Relaxed structures: In4Sb3As

One point defect at a time was put into In4Sb3As: Sb vacancy; H interstitial. The perfect cell has 32 atoms. Its lattice was held, and the atoms relaxed.

A neutral Sb vacancy in In4Sb3As (P-43m), 32-atom cell, relaxed in PBE (VASP):
{"group": "C2", "cell": {"a": 18.458, "b": 13.052, "c": 13.052, "beta": 135.0}, "sites": [["As", "4c", 0.2433, 0.2464, 0.2386], ["As", "4c", 0.2452, 0.2535, 0.746], ["In", "4c", 0.0965, 0.12, 0.6769], ["In", "4c", 0.1198, 0.1319, 0.2428], ["In", "4c", 0.1288, 0.636, 0.2439], ["In", "4c", 0.1308, 0.3729, 0.5057], ["In", "4c", 0.1317, 0.3759, 0.0041], ["In", "4c", 0.1342, 0.6241, 0.7586], ["In", "4c", 0.1359, 0.8758, 0.0118], ["In", "4c", 0.1521, 0.8511, 0.5156], ["Sb", "2a", 0, 0.4995, 0], ["Sb", "2a", 0, 0.997, 0], ["Sb", "2b", 0, 0.4996, 0.5], ["Sb", "4c", 0.0047, 0.7509, 0.7541], ["Sb", "4c", 0.0056, 0.2492, 0.7484], ["Sb", "4c", 0.2342, 0.0112, 0.9687], ["Sb", "4c", 0.25, 0.0093, 0.5017]]}

A neutral H interstitial in In4Sb3As (P-43m), 32-atom cell, relaxed in PBE (VASP):
{"group": "R3m", "cell": {"a": 18.458, "c": 11.303}, "sites": [["As", "3a", 0, 0, 0.7097], ["As", "9b", 0.1667, 0.3335, 0.0821], ["H", "3a", 0, 0, 0.8488], ["In", "3a", 0, 0, 0.0472], ["In", "9b", 0.084, 0.1681, 0.6597], ["In", "9b", 0.1669, 0.3337, 0.3222], ["In", "9b", 0.174, 0.087, 0.3352], ["In", "18c", 0.008, 0.2553, 0.9987], ["Sb", "9b", 0.0835, 0.167, 0.4091], ["Sb", "9b", 0.1737, 0.0869, 0.0827], ["Sb", "18c", 0.0828, 0.4159, 0.4132]]}
